Relaxed structures: FeBr3

One point defect at a time was put into strained FeBr3: Fe vacancy; Br-on-Fe antisite; Br vacancy. The perfect cell has 32 atoms. Its lattice was held, and the atoms relaxed.

FeBr3 (R-3), under -2.4% of biaxial strain in the (0001) plane, spin-polarized, relaxed in rVV10:
{"group": "R-3", "cell": {"a": 6.324, "c": 18.09}, "sites": [["Br", "18f", 0.0044, 0.344, 0.0819], ["Fe", "6c", 0, 0, 0.324]]}

A neutral Fe vacancy in FeBr3 (R-3), under -2.4% of biaxial strain in the (0001) plane, 32-atom cell, spin-polarized, relaxed in rVV10:
{"group": "R3", "cell": {"a": 12.649, "c": 18.09}, "sites": [["Br", "9b", 0.0007, 0.6805, 0.9235], ["Br", "9b", 0.0011, 0.8212, 0.0775], ["Br", "9b", 0.0016, 0.1752, 0.9242], ["Br", "9b", 0.0109, 0.3436, 0.7422], ["Br", "9b", 0.0174, 0.1799, 0.5823], ["Br", "9b", 0.0175, 0.844, 0.7435], ["Br", "9b", 0.1647, 0.0125, 0.2578], ["Br", "9b", 0.1676, 0.1526, 0.4127], ["Fe", "3a", 0, 0, 0.3368], ["Fe", "9b", 0.0016, 0.4997, 0.6671], ["Fe", "9b", 0.0096, 0.504, 0.3317]]}
